Crystal record: Sc3BiO6 (R-3)

This crystal was built from Sc3BiO6 (R3; itself made from BiFeO3 by substitution) by rearranging the Sc and Bi atoms into a pattern of space group R3.

How was it computed?
Structure relaxed by PBEsol in the program VASP. Also run on that structure: LAK (VASP). Relaxed separately: the machine-learned potential MACE-MPA-0.

Computing times, on virtual CPUs of a shared server
Method | k-points | One run
PBEsol (VASP) | 5×5×5 | 3.4 min on 4 CPUs
LAK (VASP) | 5×5×5 | 4.5 min on 8 CPUs
MACE-MPA-0 | n/a | under 1 s on 1 CPU
One run is the wall time to compute the 20-atom cell from scratch, at fixed geometry with those k-points, plus any analysis of its bands, orbitals and charges, which differs between methods.

Spin-orbit coupling is left out of the properties listed below, though the crystal holds Bi. In PBEsol, the conduction edge lies off the points of symmetry and was only roughly located, which at times puts the electron mass 10% or more off.

Where are the atoms?
data_Sc3BiO6
_symmetry_space_group_name_H-M 'R-3'
_symmetry_Int_Tables_number 148
_cell_length_a 5.492
_cell_length_b 5.492
_cell_length_c 28.78
_cell_angle_alpha 90
_cell_angle_beta 90
_cell_angle_gamma 120
loop_
_atom_site_label
_atom_site_fract_x
_atom_site_fract_y
_atom_site_fract_z
O1 0.4188 0.0282 0.2103
O2 0.0272 0.3675 0.0408
Sc1 0 0 0.4243
Sc2 0 0 0.0708
Sc3 0 0 0.3222
Bi1 0 0 0.1847

What does the calculation predict?
Property | Method and value
Band gap (eV) | PBEsol gives 3.00, LAK gives 3.67
Formation energy (eV/atom) | PBEsol gives −2.998, MACE-MPA-0 gives −3.048
Volume per atom (Å³) | PBEsol gives 12.53, MACE-MPA-0 gives 13.12
Bulk modulus (GPa) | MACE-MPA-0 gives 137
Harmonic-mean electron mass (m_e) | PBEsol gives 1.443
Harmonic-mean hole mass (m_e) | PBEsol gives 1.41

In PBEsol the gap is indirect; the valence edge is mainly O p; the conduction edge is mainly Sc d.

What is known of its stability?
At 0 K, MACE-MPA-0 finds no imaginary vibration in a supercell of 80 atoms. In PBEsol another ordering, of space group R3, lies 18 meV/atom lower.